Computed properties of CsNa2BN2 (I4/mmm)

This crystal was built from KNa2BN2 (I4/mmm) by replacing K by Cs.

Method
Structure relaxed by r2SCAN in the program VASP. Also run on that structure: the hybrid HSE06 (Quantum ESPRESSO).

Computing times, on virtual CPUs of a shared AMD EPYC server
Method | k-points | One run
r2SCAN (VASP) | 6×6×6 | not given
TASK (VASP) | 6×6×6 | not given
rSCAN (GPAW) | 6×6×6 | 3.6 min on 2 CPUs
DD-r2SCANH (VASP) | 4×4×4 | not given
HSE06 (Quantum ESPRESSO) | 4×4×4 | not given
HSE06+BSE (VASP) | 9×9×9 | not given
One run is the wall time to compute the 6-atom cell from scratch, at fixed geometry with those k-points, plus any analysis of its bands, orbitals and charges, which differs between methods. One run of DD-r2SCANH (VASP) leaves out the run for its permittivity. The time of a method with +BSE in its name includes its semilocal bands and screening, but not the run whose gap it borrows.

For the thermal conductivity, force constants were fitted to randomly displaced supercells, with k-meshes of their own, for the phonons' Boltzmann equation with three-phonon, four-phonon and isotope scattering. The crystal is perfect, ordered and at its 0 K volume, and conduction and scattering by electrons are left out. With r2SCAN or PBEsol, half of about 90 measured crystals came within a fifth and nine in ten within a factor of 2, not counting the softest and most anharmonic, for which no value is given. Heat that tunnels between modes is added, by Wigner's formula. Where no program gave Born charges under r2SCAN, PBEsol's were used, which in eleven tests changed a value by up to 4%. Where vibrations are sensitive to thermal motion, as here, PBEsol has typically come out a sixth too low. A random alloy can conduct several times less than an ordered one, and tens of times less if its masses differ widely. A learned potential lacks long-range dipole forces, and is typically 10 to 25% from DFT.

Structure
The crystal is tetragonal (I4/mmm). Its primitive cell in extended XYZ format, in Å:
6
Lattice="0 -4.5029 0 -4.5029 0 0 2.2514 -2.2514 -4.9046" pbc="T T T"
B -2.251 -2.251 0
N -2.251 -2.251 -1.347
N 0 -4.503 -3.557
Na -2.251 -4.503 -2.452
Na 0 -2.251 -2.452
Cs 0 0 0

Properties
Band gap (eV): r2SCAN gives 3.04, HSE06 gives 3.55
Formation energy (eV/atom): r2SCAN gives −0.677
Volume per atom (Å³): r2SCAN gives 16.57
Mean lattice thermal conductivity at 300 K (W/(m K)): r2SCAN gives 2.86

In r2SCAN the valence edge is mainly N p. The hybrid DD-r2SCANH in the program VASP disagrees on the band gap, giving 4.74 eV. Local-orbital LDA in the program SIESTA disagrees on the formation energy, giving −0.885 eV/atom. All-electron PBEsol in the program Elk has no result, as it failed a test of convergence. Excitons were added by the Bethe-Salpeter equation (HSE06+BSE, in VASP), on r2SCAN bands moved rigidly to the gap of HSE06. In tests, such excitons' binding energies lay 10 to 90% above those of published calculations. The ions are held still. In a polar crystal their screening weakens the real binding, at times severalfold if it is well under 1 eV. The equation's k-mesh and limited bands can put its refractive index 5% off, or 10% near the absorption edge. HSE06's gap is often 1 to 3 eV too narrow in a wide-gap crystal, and about 1 eV in a thin film, which puts the excitons too low by as much, and an index up to 15% too high. In HSE06+BSE, the lowest direct exciton's binding energy is 0.63 eV and the mean refractive index at 589 nm is 2.06. The binding energy counts from the smallest direct gap, and that exciton is dark or weak.

Stability
At 0 K, PBEsol in the program VASP finds no imaginary vibration at the zone centre.